Relaxed structures: CdHfCl6

In CdHfCl6, a fraction x of the Cd atoms was replaced by Ge. Every composition used one cell of 16 atoms with 2 of these sites, and the atoms and the lattice relaxed.

GeHfCl6 (R-3m), relaxed in rev-vdW-DF2 (VASP):
{"group": "R-3m", "cell": {"a": 11.907, "c": 6.769}, "sites": [["Cl", "18h", 0.0942, 0.1885, 0.2216], ["Ge", "3b", 0, 0, 0.5], ["Hf", "3a", 0, 0, 0]]}
